Relaxed structures: NbCrAlC

Films of NbCrAlC with (11-20) faces were cut to different thicknesses. Each has the bulk's composition, and bare surfaces. Indices refer to the conventional cell of the ordered crystal (P-6m2). The in-plane lattice was held at the bulk's, and all atoms relaxed.

The (11-20) surface of NbCrAlC (P-6m2), 4.5 Å film, relaxed in PBEsol (Quantum ESPRESSO):
24
Lattice="13.1706 0 0 0 5.154 0 0 0 15.9769" pbc="T T F"
C 3.044 2.555 6.521
C 10.126 2.555 6.521
Nb 4.389 4.085 6.53
Nb 8.782 4.085 6.53
Al 6.585 0.801 6.574
Al 0 4.526 6.67
Cr 2.003 1.004 6.973
Cr 11.168 1.004 6.973
Nb 4.391 1.665 7.988
Nb 8.78 1.665 7.988
Al 0 2.144 7.988
Al 6.585 3.34 7.988
Cr 2.139 3.459 7.988
Cr 11.031 3.459 7.988
C 3.221 5.02 7.988
C 9.95 5.02 7.988
Cr 2.003 1.004 9.004
Cr 11.168 1.004 9.004
Al 0 4.526 9.307
Al 6.585 0.801 9.403
Nb 4.389 4.085 9.447
Nb 8.782 4.085 9.447
C 3.044 2.555 9.455
C 10.126 2.555 9.455

The (11-20) surface of NbCrAlC (P-6m2), 6.0 Å film, spin-polarized, relaxed in PBEsol (Quantum ESPRESSO):
32
Lattice="13.1706 0 0 0 5.154 0 0 0 17.4654" pbc="T T F"
C 3.005 2.552 6.503
C 10.166 2.552 6.503
Nb 4.279 4.157 6.496
Nb 8.891 4.157 6.496
Al 6.585 0.747 6.63
Al 0 4.3 6.651
Cr 1.911 1.03 6.786
Cr 11.26 1.03 6.786
Al 6.585 3.397 7.848
Nb 4.342 1.679 7.933
Nb 8.828 1.679 7.933
C 3.092 5.112 7.934
C 10.079 5.112 7.934
Cr 2.141 3.451 8.022
Cr 11.029 3.451 8.022
Al 0 1.979 8.161
Al 0 4.556 9.304
Cr 2.141 0.874 9.443
Cr 11.029 0.874 9.443
C 3.092 2.535 9.532
C 10.079 2.535 9.532
Nb 4.342 4.256 9.533
Nb 8.828 4.256 9.533
Al 6.585 0.82 9.617
Cr 1.911 3.607 10.679
Cr 11.26 3.607 10.679
Al 0 1.723 10.815
Al 6.585 3.324 10.835
Nb 4.279 1.58 10.97
Nb 8.891 1.58 10.97
C 3.005 5.129 10.962
C 10.166 5.129 10.962

The (11-20) surface of NbCrAlC (P-6m2), 7.4 Å film, spin-polarized, relaxed in PBEsol (Quantum ESPRESSO) (doubtful):
40
Lattice="13.1706 0 0 0 5.154 0 0 0 18.9538" pbc="T T F"
C 2.966 2.576 6.51
C 10.205 2.576 6.51
Nb 4.278 4.154 6.486
Nb 8.893 4.154 6.486
Al 6.585 0.75 6.578
Cr 1.94 1.008 6.806
Cr 11.23 1.008 6.806
Al 0 4.348 6.814
Al 6.585 3.392 7.808
Nb 4.349 1.693 7.904
Nb 8.821 1.693 7.904
C 3.099 5.109 7.94
C 10.072 5.109 7.94
Cr 2.131 3.442 8.044
Cr 11.039 3.442 8.044
Al 0 1.904 8.12
Cr 2.139 0.844 9.477
Cr 11.031 0.844 9.477
Al 6.585 0.95 9.477
C 3.129 2.54 9.477
C 10.041 2.54 9.477
Nb 4.398 4.28 9.477
Nb 8.773 4.28 9.477
Al 0 4.388 9.477
Al 0 1.904 10.834
Cr 2.131 3.442 10.91
Cr 11.039 3.442 10.91
C 3.099 5.109 11.014
C 10.072 5.109 11.014
Nb 4.349 1.693 11.05
Nb 8.821 1.693 11.05
Al 6.585 3.392 11.146
Cr 1.94 1.008 12.148
Cr 11.23 1.008 12.148
Al 0 4.348 12.14
Al 6.585 0.75 12.375
C 2.966 2.576 12.444
C 10.205 2.576 12.444
Nb 4.278 4.154 12.468
Nb 8.893 4.154 12.468
